Relaxed structures: Cs2MoBr6

In Cs2MoBr6, one Mo atom in 4 was replaced by Al or In. All runs used one cell of 36 atoms, in which the atoms and the lattice relaxed.

Cs2MoBr6 (Fm-3m), spin-polarized, relaxed in r2SCAN+D3(BJ):
{"group": "Fm-3m", "cell": {"a": 10.667}, "sites": [["Br", "24e", 0, 0, 0.2392], ["Cs", "8c", 0.25, 0.25, 0.25], ["Mo", "4a", 0, 0, 0]]}

Al substituting for Mo in Cs2MoBr6 (Fm-3m), 1 in 4, spin-polarized, relaxed in r2SCAN:
{"group": "Pm-3m", "cell": {"a": 10.813}, "sites": [["Al", "1a", 0, 0, 0], ["Br", "6e", 0, 0, 0.2344], ["Br", "6f", 0.2364, 0.5, 0.5], ["Br", "12h", 0, 0.266, 0.5], ["Cs", "8g", 0.2449, 0.2449, 0.2449], ["Mo", "3c", 0, 0.5, 0.5]]}

Al substituting for Mo in Cs2MoBr6 (Fm-3m), 1 in 4, spin-polarized, relaxed in PBEsol:
{"group": "Pm-3m", "cell": {"a": 10.606}, "sites": [["Al", "1a", 0, 0, 0], ["Br", "6e", 0, 0, 0.2374], ["Br", "6f", 0.2374, 0.5, 0.5], ["Br", "12h", 0, 0.2629, 0.5], ["Cs", "8g", 0.2428, 0.2428, 0.2428], ["Mo", "3c", 0, 0.5, 0.5]]}

Al substituting for Mo in Cs2MoBr6 (Fm-3m), 1 in 4, spin-polarized, relaxed in r2SCAN+D3(BJ):
{"group": "Pm-3m", "cell": {"a": 10.662}, "sites": [["Al", "1a", 0, 0, 0], ["Br", "6e", 0, 0, 0.2372], ["Br", "6f", 0.2395, 0.5, 0.5], ["Br", "12h", 0, 0.263, 0.5], ["Cs", "8g", 0.2458, 0.2458, 0.2458], ["Mo", "3c", 0, 0.5, 0.5]]}

In substituting for Mo in Cs2MoBr6 (Fm-3m), 1 in 4, spin-polarized, relaxed in r2SCAN:
{"group": "Pm-3m", "cell": {"a": 10.859}, "sites": [["Br", "6e", 0, 0, 0.2491], ["Br", "6f", 0.2357, 0.5, 0.5], ["Br", "12h", 0, 0.2672, 0.5], ["Cs", "8g", 0.2461, 0.2461, 0.2461], ["In", "1a", 0, 0, 0], ["Mo", "3c", 0, 0.5, 0.5]]}

In substituting for Mo in Cs2MoBr6 (Fm-3m), 1 in 4, spin-polarized, relaxed in PBEsol:
{"group": "Pm-3m", "cell": {"a": 10.652}, "sites": [["Br", "6e", 0, 0, 0.2523], ["Br", "6f", 0.2367, 0.5, 0.5], ["Br", "12h", 0, 0.2641, 0.5], ["Cs", "8g", 0.244, 0.244, 0.244], ["In", "1a", 0, 0, 0], ["Mo", "3c", 0, 0.5, 0.5]]}

In substituting for Mo in Cs2MoBr6 (Fm-3m), 1 in 4, spin-polarized, relaxed in r2SCAN+D3(BJ):
{"group": "Pm-3m", "cell": {"a": 10.709}, "sites": [["Br", "6e", 0, 0, 0.2519], ["Br", "6f", 0.2387, 0.5, 0.5], ["Br", "12h", 0, 0.2642, 0.5], ["Cs", "8g", 0.2468, 0.2468, 0.2468], ["In", "1a", 0, 0, 0], ["Mo", "3c", 0, 0.5, 0.5]]}
